Relaxed structures: GeSiC2

In GeSiC2, one Ge atom in 8 (site 3 of 3) was replaced by Ga or Bi. All runs used one cell of 32 atoms, in which the atoms and the lattice relaxed.

Ga substituting for Ge (site 3 of 3) in GeSiC2 (Amm2), 1 in 8, relaxed in rev-vdW-DF2 (VASP):
32
Lattice="-3.1768 5.5025 0 -3.1702 -5.4986 0 0 0 13.4585" pbc="T T T"
C -3.173 -3.666 0
C -4.824 -0.951 0
C -1.525 -0.953 0
Ga -3.174 0.002 0
C -3.177 1.907 0
Si -4.751 2.759 0
Si -1.601 2.758 0
Si -3.177 5.488 0
C -1.586 -2.75 3.398
Ge -3.176 -1.828 3.371
C -3.132 0.026 3.388
C -0.042 0.025 3.388
Ge -4.759 0.915 3.371
Si -1.587 0.918 3.375
C -1.588 2.703 3.388
Ge -3.17 3.672 3.367
Si -3.17 -5.495 6.729
C -3.172 -3.665 6.729
Si -1.587 -2.75 6.729
Si -4.756 -2.749 6.729
C -4.804 -0.939 6.729
C -1.543 -0.941 6.729
Ge -3.172 0.003 6.729
C -3.175 1.886 6.729
C -1.586 -2.75 10.061
Ge -3.176 -1.828 10.087
C -3.132 0.026 10.07
C -0.042 0.025 10.07
Ge -4.759 0.915 10.087
Si -1.587 0.918 10.083
C -1.588 2.703 10.07
Ge -3.17 3.672 10.091

Bi substituting for Ge (site 3 of 3) in GeSiC2 (Amm2), 1 in 8, relaxed in rev-vdW-DF2 (VASP):
32
Lattice="-3.1976 5.5384 0 -3.2024 -5.5412 0 0 0 13.1354" pbc="T T T"
C -3.294 -3.748 0
Si -1.714 -2.836 0
C -5.082 -1.088 0
C -1.513 -1.082 0
Bi -3.297 -0.058 0
Si -0.099 -0.031 0
C -3.293 2 0
Si -1.675 2.699 0
C -1.682 -2.817 3.15
C -3.24 -0.024 3.095
C -0.123 -0.021 3.169
Si -1.678 0.878 3.25
C -1.678 2.673 3.169
Ge -3.275 3.648 3.243
Ge -3.284 -1.897 3.307
Ge -4.883 0.874 3.307
C -2.95 -3.549 6.568
Si -4.542 -2.624 6.568
C -4.588 -0.803 6.568
C -1.3 -0.805 6.568
Si -6.142 0.148 6.568
Ge -2.936 0.151 6.568
C -2.946 2.046 6.568
Si -4.545 2.915 6.568
Ge -3.284 -1.897 9.828
Ge -4.883 0.874 9.828
Si -1.678 0.878 9.885
Ge -3.275 3.648 9.892
C -1.682 -2.817 9.986
C -3.24 -0.024 10.041
C -0.123 -0.021 9.966
C -1.678 2.673 9.966
